Relaxed structures: Sc2InGaO6

In Sc2InGaO6, every Sc atom was replaced by Al or Y. Each began in the structure of Sc2InGaO6, and the atoms and the lattice relaxed within its symmetry.

Al2InGaO6 (P-6m2), held on the lattice of Sc2InGaO6, relaxed in PBEsol (Quantum ESPRESSO):
{"group": "P-6m2", "cell": {"a": 3.402, "c": 11.865}, "sites": [["Al", "2i", "2/3", "1/3", 0.2369], ["Ga", "1a", 0, 0, 0], ["In", "1d", "1/3", "2/3", 0.5], ["O", "1e", "2/3", "1/3", 0], ["O", "1f", "2/3", "1/3", 0.5], ["O", "2g", 0, 0, 0.1661], ["O", "2h", "1/3", "2/3", 0.311]]}
